Crystal record: Ni6Au6Ga3Al (P-6m2)

The starting structure is that of Au12Cd3In (P-6m2), with the Au on one of its sites replaced by Ni, Cd replaced by Ga, and In replaced by Al.

VASP relaxed the atoms and the lattice in PBE, with PBE PAW potentials (Al, Ni_pv, Ga_d, Au), a 520 eV cutoff, Gaussian smearing of 0.1 eV and 6×6×3 k-points along the computed cell's own vectors. The spins are collinear and spin–orbit coupling is left out, so no moment has an orbital part. An atom's moment is the part within a sphere round it, so the atoms' moments needn't add up to the cell's.

Computing times, on virtual CPUs of a shared server
Method | k-points | Work | Runs | Total CPU time
PBE (VASP) | 6×6×3 | 1 cell of 16 atoms, relaxed | 4 | 92 min
A total includes any relaxation, mostly from another method's geometry, and further runs for band edges, spin states, other properties or references, whose cells and meshes can differ.

A machine-learned potential finds that the relaxed structure, once disturbed, distorts and gains about 28 meV per atom or more. The PBE formation energy is against the pure elements, each relaxed by the same method, and has no fitted corrections. In a test on known compounds, such values lay typically 0.05 eV per atom from measured enthalpies, and over 0.18 in one case of ten. It doesn't show whether the crystal is stable against other compounds.

The crystal is hexagonal (P-6m2). Its 16-atom cell in POSCAR format:
Ni6Au6Ga3Al
1.0
5.5489 0 0
-2.7744 4.8055 0
0 0 8.698
Al Ni Ga Au
1 6 3 6
Direct
0.6667 0.3333 0.5
0.9951 0.4975 0.7485
0.5025 0.4975 0.7485
0.5025 0.0049 0.7485
0.9951 0.4975 0.2515
0.5025 0.4975 0.2515
0.5025 0.0049 0.2515
0.3333 0.6667 0
0 0 0.7497
0 0 0.2503
0.1688 0.8312 0.5
0.1688 0.3376 0.5
0.6624 0.8312 0.5
0.8313 0.1687 0
0.8313 0.6626 0
0.3374 0.1687 0

Spin moments in μB, in the same order of atoms:
PBE: 0.00 0.00 0.00 0.00 0.00 0.00 0.00 0.00 0.00 0.00 0.00 0.00 0.00 0.00 0.00 0.00

Net spin moment of the 16-atom cell: PBE gives 0.00 μB
Formation energy: PBE gives −0.099 eV/atom
Volume: PBE gives 14.50 Å³ per atom

In PBE the state given has no atom with a moment of 0.1 μB or more, and no gap or one of under 0.1 eV. Its spins started with sizes of 1.5 μB on Ni. The crystal was first relaxed from a start with parallel spins, and two other patterns of signs were then tried at that geometry. Both ended with much the same moments as the first. An order that wasn't tried may lie lower. The relaxation kept the symmetry of the atoms and their starting spins. Any distortions of under 0.02 Å were then averaged out.